Relaxed structures: KBr

In KBr, a fraction x of the K atoms was replaced by Cs. Every composition used one cell of 8 atoms with 4 of these sites, and the atoms and the lattice relaxed.

KBr (Fm-3m), relaxed in PBE (GPAW):
{"group": "Fm-3m", "cell": {"a": 6.688}, "sites": [["Br", "4b", 0, 0, 0.5], ["K", "4a", 0, 0, 0]]}

CsK3Br4 (Pm-3m), relaxed in PBE (GPAW):
{"group": "Pm-3m", "cell": {"a": 6.923}, "sites": [["Br", "1b", 0.5, 0.5, 0.5], ["Br", "3d", 0, 0, 0.5], ["Cs", "1a", 0, 0, 0], ["K", "3c", 0, 0.5, 0.5]]}

CsKBr2 (P4/mmm), relaxed in PBEsol (VASP):
{"group": "P4/mmm", "cell": {"a": 4.915, "c": 6.948}, "sites": [["Br", "1b", 0, 0, 0.5], ["Br", "1c", 0.5, 0.5, 0], ["Cs", "1a", 0, 0, 0], ["K", "1d", 0.5, 0.5, 0.5]]}

CsKBr2 (P4/mmm), relaxed in PBE (GPAW):
{"group": "P4/mmm", "cell": {"a": 5.027, "c": 7.105}, "sites": [["Br", "1b", 0, 0, 0.5], ["Br", "1c", 0.5, 0.5, 0], ["Cs", "1a", 0, 0, 0], ["K", "1d", 0.5, 0.5, 0.5]]}

Cs3KBr4 (Pm-3m), relaxed in PBE (GPAW):
{"group": "Pm-3m", "cell": {"a": 7.262}, "sites": [["Br", "1a", 0, 0, 0], ["Br", "3c", 0, 0.5, 0.5], ["Cs", "3d", 0, 0, 0.5], ["K", "1b", 0.5, 0.5, 0.5]]}
